Relaxed structures: NaLaZr2O6

In NaLaZr2O6, every La atom was replaced by Sc, Y or Bi. Each began in the structure of NaLaZr2O6, and the atoms and the lattice relaxed within its symmetry.

NaYZr2O6 (Cm), held on the lattice of NaLaZr2O6, relaxed in PBE:
{"group": "Cm", "cell": {"a": 5.913, "b": 5.81, "c": 8.348, "beta": 90.06}, "sites": [["Na", "2a", 0.434, 0.5, 0.9982], ["O", "2a", 0.0231, 0.5, 0.997], ["O", "2a", 0.0408, 0.5, 0.497], ["O", "4b", 0.287, 0.2691, 0.715], ["O", "4b", 0.2871, 0.2693, 0.2788], ["Y", "2a", 0.4124, 0.5, 0.4972], ["Zr", "2a", 0.4995, 0, 0.2439], ["Zr", "2a", 0.4998, 0, 0.7503]]}
